Relaxed structures: CoNiSi4

Films of CoNiSi4 with (101) faces were cut to different thicknesses. Each has the bulk's composition, and bare surfaces. Indices refer to the conventional cell of the ordered crystal (P4/mmm). On the cubic axes of the simpler crystal in which Co and Ni aren't told apart, (101) is of the type {111}. The in-plane lattice was held at the bulk's, and all atoms relaxed.

CoNiSi4 (P4/mmm), relaxed in PBE (GPAW):
{"group": "P4/mmm", "cell": {"a": 3.821, "c": 5.374}, "sites": [["Co", "1d", 0.5, 0.5, 0.5], ["Ni", "1a", 0, 0, 0], ["Si", "4i", 0, 0.5, 0.2539]]}

The (101) surface of CoNiSi4 (P4/mmm), 6.2 Å film, relaxed in PBE (GPAW):
12
Lattice="6.5943 0 0 0 3.8204 0 0 0 17.6869" pbc="T T F"
Si 0.033 0 6.626
Si 3.267 1.91 6.597
Ni 4.399 0 7.273
Co 1.099 1.91 7.299
Si 2.188 0 8.052
Si 5.507 1.91 8.071
Si 4.4 0 9.635
Si 1.081 1.91 9.616
Ni 2.19 0 10.414
Co 5.489 1.91 10.388
Si 6.555 0 11.061
Si 3.322 1.91 11.09

The (101) surface of CoNiSi4 (P4/mmm), 9.3 Å film, relaxed in PBE (GPAW):
18
Lattice="6.5943 0 0 0 3.8204 0 0 0 20.794" pbc="T T F"
Si 3.262 1.91 6.542
Si 0.033 0 6.572
Ni 4.39 0 7.235
Co 1.089 1.91 7.261
Si 2.18 0 8.042
Si 5.494 1.91 8.058
Si 4.417 0 9.591
Si 1.074 1.91 9.558
Ni 2.194 0 10.397
Co 5.491 1.91 10.397
Si 6.565 0 11.203
Si 3.314 1.91 11.236
Si 5.488 1.91 12.736
Si 2.208 0 12.752
Co 3.299 1.91 13.533
Ni 6.593 0 13.559
Si 4.355 0 14.222
Si 1.126 1.91 14.252

The (101) surface of CoNiSi4 (P4/mmm), 12.4 Å film, relaxed in PBE (GPAW):
24
Lattice="6.5943 0 0 0 3.8204 0 0 0 23.9011" pbc="T T F"
Si 0.071 0 6.598
Si 3.298 1.91 6.554
Ni 4.435 0 7.236
Co 1.139 1.91 7.29
Si 2.231 0 8.033
Si 5.537 1.91 8.044
Si 4.427 0 9.587
Si 1.088 1.91 9.584
Ni 2.207 0 10.391
Co 5.499 1.91 10.382
Si 6.578 0 11.164
Si 3.323 1.91 11.199
Si 2.205 0 12.738
Si 5.46 1.91 12.702
Ni 6.575 0 13.51
Co 3.283 1.91 13.519
Si 4.355 0 14.314
Si 1.1 1.91 14.317
Si 6.552 0 15.868
Si 3.245 1.91 15.857
Co 1.049 1.91 16.611
Ni 4.347 0 16.665
Si 2.117 0 17.303
Si 5.485 1.91 17.347
